Relaxed structures: PdTe2

In PdTe2, one Pd atom in 8 was replaced by Co, Cu or Ir. All runs used one cell of 24 atoms, in which the atoms and the lattice relaxed.

Co substituting for Pd in PdTe2 (Pa-3), 1 in 8, relaxed in PBE:
{"group": "R-3", "cell": {"a": 9.366, "c": 23.085}, "sites": [["Co", "3b", 0, 0, 0.5], ["Pd", "3a", 0, 0, 0], ["Pd", "9d", 0, 0.5, 0.5], ["Pd", "9e", 0, 0.5, 0], ["Te", "6c", 0, 0, 0.1845], ["Te", "6c", 0, 0, 0.3144], ["Te", "18f", 0.0073, 0.2397, 0.4413], ["Te", "18f", 0.0079, 0.2552, 0.9382]]}

Cu substituting for Pd in PdTe2 (Pa-3), 1 in 8, relaxed in PBE:
{"group": "R-3", "cell": {"a": 9.451, "c": 23.076}, "sites": [["Cu", "3a", 0, 0, 0], ["Pd", "3b", 0, 0, 0.5], ["Pd", "9d", 0, 0.5, 0.5], ["Pd", "9e", 0, 0.5, 0], ["Te", "6c", 0, 0, 0.1842], ["Te", "6c", 0, 0, 0.3151], ["Te", "18f", 0.0032, 0.7522, 0.4377], ["Te", "18f", 0.0067, 0.7537, 0.9386]]}

Ir substituting for Pd in PdTe2 (Pa-3), 1 in 8, relaxed in PBE:
{"group": "R-3", "cell": {"a": 9.4, "c": 23.242}, "sites": [["Ir", "3b", 0, 0, 0.5], ["Pd", "3a", 0, 0, 0], ["Pd", "9d", 0, 0.5, 0.5], ["Pd", "9e", 0, 0.5, 0], ["Te", "6c", 0, 0, 0.1843], ["Te", "6c", 0, 0, 0.3141], ["Te", "18f", 0.0052, 0.2451, 0.4389], ["Te", "18f", 0.0096, 0.256, 0.9382]]}
